Relaxed structures: GaAl3N4

In GaAl3N4, one Al atom in 12 was replaced by Si, Zn or Pb. All runs used one cell of 32 atoms, in which the atoms and the lattice relaxed.

Si substituting for Al in GaAl3N4 (P-43m), 1 in 12, spin-polarized, relaxed in PBEsol (VASP):
{"group": "I-42m", "cell": {"a": 8.809, "c": 8.759}, "sites": [["Al", "2b", 0, 0, 0.5], ["Al", "4c", 0, 0.5, 0], ["Al", "16j", 0.0017, 0.2499, 0.2496], ["Ga", "8i", 0.2494, 0.2494, 0.5015], ["N", "8i", 0.1155, 0.1155, 0.8799], ["N", "8i", 0.1229, 0.1229, 0.3723], ["N", "16j", 0.1223, 0.3765, 0.6284], ["Si", "2a", 0, 0, 0]]}

Zn substituting for Al in GaAl3N4 (P-43m), 1 in 12, relaxed in PBEsol (VASP):
{"group": "I-42m", "cell": {"a": 8.832, "c": 8.849}, "sites": [["Al", "2b", 0, 0, 0.5], ["Al", "4c", 0, 0.5, 0], ["Al", "16j", 0.0004, 0.2505, 0.2508], ["Ga", "8i", 0.2498, 0.2498, 0.0003], ["N", "8i", 0.1219, 0.1219, 0.3726], ["N", "8i", 0.1289, 0.1289, 0.8655], ["N", "16j", 0.1217, 0.3774, 0.1268], ["Zn", "2a", 0, 0, 0]]}

Pb substituting for Al in GaAl3N4 (P-43m), 1 in 12, spin-polarized, relaxed in PBEsol (VASP):
{"group": "I-42m", "cell": {"a": 8.936, "c": 8.931}, "sites": [["Al", "2b", 0, 0, 0.5], ["Al", "4c", 0, 0.5, 0], ["Al", "16j", 0.0004, 0.2548, 0.7451], ["Ga", "8i", 0.2453, 0.2453, 0.5002], ["N", "8i", 0.1197, 0.1197, 0.3714], ["N", "8i", 0.1432, 0.1432, 0.8518], ["N", "16j", 0.1194, 0.3768, 0.1249], ["Pb", "2a", 0, 0, 0]]}
